Relaxed structures: SrCoSeO6

One point defect at a time was put into SrCoSeO6: O vacancy; Co interstitial; Li interstitial. The perfect cell has 27 atoms. Its lattice was held, and the atoms relaxed.

SrCoSeO6 (P312), spin-polarized, relaxed in r2SCAN+rVV10:
{"group": "P312", "cell": {"a": 4.835, "c": 5.406}, "sites": [["Co", "1f", "2/3", "1/3", 0.5], ["O", "6l", 0.0084, 0.3863, 0.6904], ["Se", "1d", "1/3", "2/3", 0.5], ["Sr", "1a", 0, 0, 0]]}

A neutral O vacancy in SrCoSeO6 (P312), 27-atom cell, spin-polarized, relaxed in r2SCAN:
26
Lattice="-2.4234 4.1974 5.4396 -2.4234 -4.1974 5.4396 4.8467 0 5.4396" pbc="T T T"
O 2.771 0.103 3.6
O -1.483 -2.72 3.734
O -1.459 2.618 3.705
Sr 0.019 -0.005 5.437
O -0.895 -1.78 7.091
O -2.949 0.003 7.05
O -1.001 1.666 7.052
O 1.383 -2.647 7.219
O 1.809 0.031 7.171
O 1.546 2.557 7.153
Co -2.453 -1.376 8.104
Se 2.483 1.359 8.138
Co 2.471 -1.387 8.191
Se -2.453 1.394 8.158
Co 0.017 2.589 8.206
Se 0.047 -2.549 8.35
O -1.767 0.031 9.093
O 3.164 0.049 9.139
O -1.474 -2.508 9.236
O -1.544 2.509 9.215
O 0.924 -1.487 9.327
O 1.121 1.592 9.322
Sr 2.182 4.108 10.744
Sr -0.056 0.109 10.951
O 1.493 -2.654 12.522
O 1.521 2.568 12.559

A neutral O vacancy in SrCoSeO6 (P312), 27-atom cell, spin-polarized, relaxed in PBEsol:
26
Lattice="-2.4267 4.2031 5.3978 -2.4267 -4.2031 5.3978 4.8533 0 5.3978" pbc="T T T"
O 2.796 0.075 3.554
O -1.501 2.646 3.669
O -1.485 -2.688 3.754
Sr 0.048 0.003 5.402
O -0.876 -1.702 7.023
O -3.009 0.025 7.011
O -1.014 1.688 6.974
O 1.836 0.017 7.116
O 1.509 2.538 7.055
O 1.428 -2.617 7.15
Co -2.423 -1.407 8.037
Se -2.464 1.359 8.104
Se 2.498 1.393 8.08
Co 0.003 2.586 8.133
Co 2.491 -1.374 8.15
Se 0.05 -2.558 8.26
O -1.755 0.008 9.038
O -1.499 -2.553 9.135
O 3.141 0.023 9.105
O 1.087 1.592 9.242
O -1.524 2.508 9.153
O 0.938 -1.515 9.282
Sr 2.17 4.104 10.637
Sr -0.053 0.1 10.87
O 1.535 -2.672 12.431
O 1.496 2.598 12.481

A neutral Co interstitial in SrCoSeO6 (P312), 27-atom cell, spin-polarized, relaxed in r2SCAN:
{"group": "R32", "cell": {"a": 8.395, "c": 16.319}, "sites": [["Co", "3b", 0, 0, 0.5], ["Co", "9e", 0, 0.3311, 0.5], ["O", "18f", 0.0799, 0.5468, 0.566], ["O", "18f", 0.0855, 0.5501, 0.892], ["O", "18f", 0.1097, 0.5556, 0.2264], ["Se", "9e", 0, 0.656, 0.5], ["Sr", "3a", 0, 0, 0], ["Sr", "6c", 0, 0, 0.3194]]}

A neutral Co interstitial in SrCoSeO6 (P312), 27-atom cell, spin-polarized, relaxed in PBEsol:
{"group": "R32", "cell": {"a": 8.406, "c": 16.193}, "sites": [["Co", "3b", 0, 0, 0.5], ["Co", "9e", 0, 0.3298, 0.5], ["O", "18f", 0.0791, 0.5432, 0.567], ["O", "18f", 0.0864, 0.5481, 0.8925], ["O", "18f", 0.1088, 0.2221, 0.5599], ["Se", "9e", 0, 0.6545, 0.5], ["Sr", "3a", 0, 0, 0], ["Sr", "6c", 0, 0, 0.3193]]}

A neutral Li interstitial in SrCoSeO6 (P312), 27-atom cell, spin-polarized, relaxed in r2SCAN:
{"group": "R32", "cell": {"a": 8.395, "c": 16.319}, "sites": [["Co", "9e", 0, 0.3372, 0.5], ["Li", "3b", 0, 0, 0.5], ["O", "18f", 0.0795, 0.5436, 0.8951], ["O", "18f", 0.0797, 0.546, 0.5634], ["O", "18f", 0.0906, 0.5503, 0.2287], ["Se", "9e", 0, 0.6675, 0.5], ["Sr", "3a", 0, 0, 0], ["Sr", "6c", 0, 0, 0.3255]]}

A neutral Li interstitial in SrCoSeO6 (P312), 27-atom cell, spin-polarized, relaxed in PBEsol:
{"group": "R32", "cell": {"a": 8.406, "c": 16.193}, "sites": [["Co", "9d", 0, 0.3359, 0], ["Li", "3a", 0, 0, 0], ["O", "18f", 0.0792, 0.5435, 0.0642], ["O", "18f", 0.0807, 0.543, 0.3955], ["O", "18f", 0.0907, 0.5495, 0.7294], ["Se", "9d", 0, 0.6668, 0], ["Sr", "3b", 0, 0, 0.5], ["Sr", "6c", 0, 0, 0.1748]]}

A neutral Li interstitial in SrCoSeO6 (P312), 27-atom cell, spin-polarized, relaxed in r2SCAN+rVV10:
{"group": "R32", "cell": {"a": 8.375, "c": 16.218}, "sites": [["Co", "9e", 0, 0.337, 0.5], ["Li", "3b", 0, 0, 0.5], ["O", "18f", 0.0794, 0.5435, 0.8955], ["O", "18f", 0.0798, 0.546, 0.5638], ["O", "18f", 0.0906, 0.5502, 0.2291], ["Se", "9e", 0, 0.6674, 0.5], ["Sr", "3a", 0, 0, 0], ["Sr", "6c", 0, 0, 0.3256]]}
